Relaxed structures: Zr5Si3

In Zr5Si3, one Zr atom in 20 (15-fold site) was replaced by Ca, Cd or In. All runs used one cell of 32 atoms, in which the atoms and the lattice relaxed.

Ca substituting for Zr (15-fold site) in Zr5Si3 (P63/mcm), 1 in 20, relaxed in r2SCAN:
{"group": "Amm2", "cell": {"a": 11.236, "b": 13.912, "c": 7.998}, "sites": [["Ca", "2b", 0.5, 0, 0.2384], ["Si", "2a", 0, 0, 0.6105], ["Si", "2b", 0.5, 0, 0.6169], ["Si", "4c", 0.2428, 0, 0.3894], ["Si", "4d", 0, 0.194, 0.1944], ["Si", "4e", 0.5, 0.2001, 0.1952], ["Si", "8f", 0.2503, 0.1941, 0.8056], ["Zr", "2a", 0, 0, 0.2547], ["Zr", "4c", 0.2501, 0, 0.7481], ["Zr", "4d", 0, 0.1272, 0.8721], ["Zr", "4e", 0.5, 0.1284, 0.8722], ["Zr", "8f", 0.1243, 0.167, 0.5003], ["Zr", "8f", 0.2441, 0.1276, 0.1269], ["Zr", "8f", 0.3735, 0.1656, 0.5013]]}

Ca substituting for Zr (15-fold site) in Zr5Si3 (P63/mcm), 1 in 20, relaxed in PBEsol:
{"group": "Amm2", "cell": {"a": 11.108, "b": 13.795, "c": 7.934}, "sites": [["Ca", "2b", 0.5, 0, 0.2382], ["Si", "2a", 0, 0, 0.6093], ["Si", "2b", 0.5, 0, 0.6155], ["Si", "4c", 0.2431, 0, 0.3909], ["Si", "4d", 0, 0.1946, 0.1949], ["Si", "4e", 0.5, 0.2006, 0.1959], ["Si", "8f", 0.2503, 0.1947, 0.805], ["Zr", "2a", 0, 0, 0.2534], ["Zr", "4c", 0.2499, 0, 0.749], ["Zr", "4d", 0, 0.1267, 0.8726], ["Zr", "4e", 0.5, 0.1276, 0.8729], ["Zr", "8f", 0.1244, 0.167, 0.5003], ["Zr", "8f", 0.2445, 0.1271, 0.1264], ["Zr", "8f", 0.3736, 0.1657, 0.5012]]}

Ca substituting for Zr (15-fold site) in Zr5Si3 (P63/mcm), 1 in 20, relaxed in HSE06:
{"group": "Amm2", "cell": {"a": 11.202, "b": 13.857, "c": 7.97}, "sites": [["Ca", "2b", 0.5, 0, 0.2381], ["Si", "2a", 0, 0, 0.6098], ["Si", "2b", 0.5, 0, 0.6159], ["Si", "4c", 0.2426, 0, 0.3902], ["Si", "4d", 0, 0.1943, 0.1947], ["Si", "4e", 0.5, 0.2006, 0.1958], ["Si", "8f", 0.2503, 0.1944, 0.8052], ["Zr", "2a", 0, 0, 0.2547], ["Zr", "4c", 0.2499, 0, 0.7483], ["Zr", "4d", 0, 0.127, 0.8722], ["Zr", "4e", 0.5, 0.1279, 0.8723], ["Zr", "8f", 0.1243, 0.167, 0.5003], ["Zr", "8f", 0.2438, 0.1274, 0.1267], ["Zr", "8f", 0.3734, 0.1657, 0.5014]]}

Cd substituting for Zr (15-fold site) in Zr5Si3 (P63/mcm), 1 in 20, relaxed in r2SCAN:
{"group": "Amm2", "cell": {"a": 11.205, "b": 13.77, "c": 7.996}, "sites": [["Cd", "2a", 0, 0, 0.2274], ["Si", "2a", 0, 0, 0.6177], ["Si", "2b", 0.5, 0, 0.6078], ["Si", "4c", 0.2605, 0, 0.3934], ["Si", "4d", 0, 0.2002, 0.1967], ["Si", "4e", 0.5, 0.194, 0.1948], ["Si", "8f", 0.2488, 0.1944, 0.8055], ["Zr", "2b", 0.5, 0, 0.2557], ["Zr", "4c", 0.2501, 0, 0.7446], ["Zr", "4d", 0, 0.126, 0.8767], ["Zr", "4e", 0.5, 0.1263, 0.8727], ["Zr", "8f", 0.1253, 0.1642, 0.5006], ["Zr", "8f", 0.2529, 0.1255, 0.127], ["Zr", "8f", 0.3747, 0.1681, 0.5004]]}

Cd substituting for Zr (15-fold site) in Zr5Si3 (P63/mcm), 1 in 20, relaxed in PBEsol:
{"group": "Amm2", "cell": {"a": 11.077, "b": 13.659, "c": 7.931}, "sites": [["Cd", "2a", 0, 0, 0.2318], ["Si", "2a", 0, 0, 0.6169], ["Si", "2b", 0.5, 0, 0.6065], ["Si", "4c", 0.2601, 0, 0.3944], ["Si", "4d", 0, 0.2011, 0.1972], ["Si", "4e", 0.5, 0.1945, 0.1949], ["Si", "8f", 0.2486, 0.195, 0.8047], ["Zr", "2b", 0.5, 0, 0.2539], ["Zr", "4c", 0.2504, 0, 0.7453], ["Zr", "4d", 0, 0.1251, 0.878], ["Zr", "4e", 0.5, 0.1259, 0.8729], ["Zr", "8f", 0.1254, 0.1643, 0.5003], ["Zr", "8f", 0.2524, 0.125, 0.1263], ["Zr", "8f", 0.3747, 0.1682, 0.5001]]}

Cd substituting for Zr (15-fold site) in Zr5Si3 (P63/mcm), 1 in 20, relaxed in HSE06:
{"group": "Amm2", "cell": {"a": 11.172, "b": 13.726, "c": 7.967}, "sites": [["Cd", "2a", 0, 0, 0.2315], ["Si", "2a", 0, 0, 0.6165], ["Si", "2b", 0.5, 0, 0.6072], ["Si", "4c", 0.2604, 0, 0.3939], ["Si", "4d", 0, 0.2009, 0.197], ["Si", "4e", 0.5, 0.1943, 0.1949], ["Si", "8f", 0.2488, 0.1946, 0.805], ["Zr", "2b", 0.5, 0, 0.2554], ["Zr", "4c", 0.2502, 0, 0.7448], ["Zr", "4d", 0, 0.1256, 0.8767], ["Zr", "4e", 0.5, 0.1262, 0.8725], ["Zr", "8f", 0.1255, 0.1646, 0.5005], ["Zr", "8f", 0.2535, 0.1255, 0.1266], ["Zr", "8f", 0.3747, 0.168, 0.5003]]}

In substituting for Zr (15-fold site) in Zr5Si3 (P63/mcm), 1 in 20, relaxed in r2SCAN:
{"group": "Amm2", "cell": {"a": 11.19, "b": 13.79, "c": 7.996}, "sites": [["In", "2a", 0, 0, 0.2281], ["Si", "2a", 0, 0, 0.6183], ["Si", "2b", 0.5, 0, 0.6074], ["Si", "4c", 0.2615, 0, 0.3937], ["Si", "4d", 0, 0.2022, 0.1968], ["Si", "4e", 0.5, 0.194, 0.1945], ["Si", "8f", 0.2486, 0.1941, 0.8055], ["Zr", "2b", 0.5, 0, 0.2552], ["Zr", "4c", 0.2503, 0, 0.7437], ["Zr", "4d", 0, 0.1259, 0.8772], ["Zr", "4e", 0.5, 0.1263, 0.8726], ["Zr", "8f", 0.1256, 0.1639, 0.5002], ["Zr", "8f", 0.2529, 0.126, 0.1276], ["Zr", "8f", 0.3745, 0.1682, 0.5001]]}

In substituting for Zr (15-fold site) in Zr5Si3 (P63/mcm), 1 in 20, relaxed in PBEsol:
{"group": "Amm2", "cell": {"a": 11.065, "b": 13.68, "c": 7.931}, "sites": [["In", "2b", 0.5, 0, 0.2313], ["Si", "2a", 0, 0, 0.6062], ["Si", "2b", 0.5, 0, 0.6174], ["Si", "4c", 0.2389, 0, 0.3947], ["Si", "4d", 0, 0.1945, 0.1947], ["Si", "4e", 0.5, 0.2033, 0.1974], ["Si", "8f", 0.2516, 0.1948, 0.8047], ["Zr", "2a", 0, 0, 0.2535], ["Zr", "4c", 0.2494, 0, 0.7445], ["Zr", "4d", 0, 0.1259, 0.8728], ["Zr", "4e", 0.5, 0.1249, 0.8787], ["Zr", "8f", 0.1254, 0.1683, 0.4999], ["Zr", "8f", 0.2475, 0.1255, 0.1268], ["Zr", "8f", 0.3744, 0.164, 0.5001]]}

In substituting for Zr (15-fold site) in Zr5Si3 (P63/mcm), 1 in 20, relaxed in HSE06:
{"group": "Amm2", "cell": {"a": 11.157, "b": 13.743, "c": 7.967}, "sites": [["In", "2a", 0, 0, 0.2305], ["Si", "2a", 0, 0, 0.6172], ["Si", "2b", 0.5, 0, 0.6069], ["Si", "4c", 0.2613, 0, 0.3941], ["Si", "4d", 0, 0.2026, 0.1971], ["Si", "4e", 0.5, 0.1943, 0.1947], ["Si", "8f", 0.2486, 0.1943, 0.8052], ["Zr", "2b", 0.5, 0, 0.2552], ["Zr", "4c", 0.2503, 0, 0.7438], ["Zr", "4d", 0, 0.1257, 0.8772], ["Zr", "4e", 0.5, 0.1263, 0.8725], ["Zr", "8f", 0.1256, 0.1643, 0.5002], ["Zr", "8f", 0.2537, 0.126, 0.1274], ["Zr", "8f", 0.3744, 0.1681, 0.5001]]}
